Relaxed structures: K2Sb2HfS6

One point defect at a time was put into K2Sb2HfS6: S interstitial; Sb interstitial. The perfect cell has 33 atoms. Its lattice was held, and the atoms relaxed.

A neutral S interstitial in K2Sb2HfS6 (P-3), 33-atom cell, relaxed in PBEsol:
34
Lattice="3.3811 -5.8562 -7.3165 -6.7621 0 -7.3165 3.3811 5.8562 -7.3165" pbc="T T T"
S -2.117 -4.186 -16.087
S 4.704 0.296 -16.13
S -2.578 3.936 -16.064
S -1.985 0.241 -16.004
S 1.152 1.617 -16.023
S 0.838 -1.864 -15.933
Sb -0.042 -3.871 -14.677
Sb -3.313 1.903 -14.693
Sb -0.056 3.934 -14.544
Hf 0.033 -0.037 -14.335
S -1.529 -1.756 -13.205
S 2.43 -0.049 -13.184
S -0.876 2.004 -13.103
S 0.844 -0.81 -12.081
K -0.032 -3.915 -11.234
K -3.413 1.949 -11.162
K 3.426 2.078 -11.147
K -3.409 -1.98 -10.725
K 3.441 -1.94 -10.697
K -0.049 3.955 -10.742
S 0.617 -1.826 -8.922
S -2.126 0.313 -8.767
S 1.267 1.653 -8.794
Sb -0.05 -3.756 -7.53
Hf 3.35 -5.827 -7.307
Sb 3.242 -1.966 -7.286
Hf -0.061 0.045 -7.317
Sb 0.168 3.783 -7.282
S 2.484 -3.94 -5.869
S -1.282 -1.649 -5.861
S 1.994 -0.275 -5.868
S -4.735 -0.241 -5.828
S -0.768 1.955 -5.822
S 2.185 4.181 -5.822

A neutral Sb interstitial in K2Sb2HfS6 (P-3), 33-atom cell, relaxed in PBEsol:
34
Lattice="3.3811 -5.8562 -7.3165 -6.7621 0 -7.3165 3.3811 5.8562 -7.3165" pbc="T T T"
S 4.744 0.293 -16.163
S -2.125 -4.18 -16.107
S -2.037 0.297 -16.07
S 1.235 1.67 -16.086
S -2.551 3.984 -16.111
S 0.801 -1.935 -16.05
Sb -0.047 -3.9 -14.682
Sb -3.324 2.019 -14.701
Sb 3.436 -1.921 -14.598
Hf -0.001 0.002 -14.607
S 2.16 -0.171 -13.182
S -1.267 -1.655 -13.111
S -0.755 1.824 -12.951
K 0.009 -3.911 -11.214
K -3.405 1.942 -11.189
K 3.397 2.01 -11.201
Sb 0.005 0.031 -10.979
K -3.39 -1.973 -10.765
K 3.412 -1.9 -10.774
K 0.004 3.963 -10.742
S 0.785 -1.822 -8.959
S 1.276 1.672 -8.868
S -2.152 0.184 -8.78
Sb 0.004 -3.934 -7.457
Hf 0.013 0.033 -7.353
Hf 3.383 -5.832 -7.324
Sb 3.342 -1.965 -7.263
Sb -3.387 -1.873 -7.178
S 2.557 -3.93 -5.859
S -1.232 -1.625 -5.871
S 2.053 -0.251 -5.891
S -0.79 1.969 -5.914
S 2.134 4.222 -5.858
S -4.744 -0.244 -5.791
